Crystal record: Mg3Cd2BeZn2S8 (Cmm2)

Mg3Cd2BeZn2S8 was modelled from Mg3Cd2Zn3Se8 (Cmm2; itself made from CdZn3Se4 by substitution) by replacing Se by S, then replacing 33.3% of the Zn by Be in an ordered pattern.

We optimised the atoms and lattice with plane-wave r2SCAN in VASP, keeping the symmetry. We then ran the hybrid HSE06@PBE (GPAW) on the result. For comparison we relaxed it with PBEsol (VASP).

Computing times, on virtual CPUs of a shared server
Method | k-points | One run
r2SCAN (VASP) | 5×5×2 | not given
r2SCAN (GPAW) | 5×5×2 | 28 min on 8 CPUs
PBEsol (VASP) | 5×5×2 | not given
TPSS (Quantum ESPRESSO) | 5×5×2 | not given
HSE06@PBE (GPAW) | 3×3×1 | 2.5 min on 4 CPUs
One run is the wall time to compute the 16-atom cell from scratch, at fixed geometry with those k-points, plus any analysis of its bands, orbitals and charges, which differs between methods.

The formation energy's elemental references include the S8 molecule.

The crystal is orthorhombic (Cmm2). Its primitive cell in extended XYZ format, in Å:
16
Lattice="-3.916 -3.9208 0 -3.916 3.9208 0 0 0 -11.0836" pbc="T T T"
Mg -1.958 -1.96 -8.44
Mg -1.958 1.96 -8.44
Mg -3.916 0 -5.459
Be -3.916 0 -0.078
Zn -1.958 -1.96 -2.639
Zn -1.958 1.96 -2.639
S -2.011 0 -6.998
S -5.821 0 -6.998
S -3.916 1.724 -9.876
S -3.916 -1.724 -9.876
S -2.175 0 -1.349
S -5.657 0 -1.349
S -3.916 1.93 -3.949
S -3.916 -1.93 -3.949
Cd 0 0 -0.062
Cd 0 0 -5.483

Property | r2SCAN | HSE06@PBE | PBEsol
Band gap (eV) | 2.96 | 3.43 | 2.33
Formation energy (eV/atom) | −1.190 | n/a | −1.001
Volume per atom (Å³) | 21.27 | n/a | 20.96
Harmonic-mean electron mass (m_e) | 0.239 | n/a | 0.211

In r2SCAN the gap is direct; the valence edge is mainly S p.

At 0 K, the machine-learned potential PET-OMat-S finds no imaginary vibration in a supercell of 64 atoms. Its r2SCAN energy of mixing from Mg3Cd2Zn3S8 and Mg3Cd2Be3S8 in the Cmm2 structure is −6 meV/atom.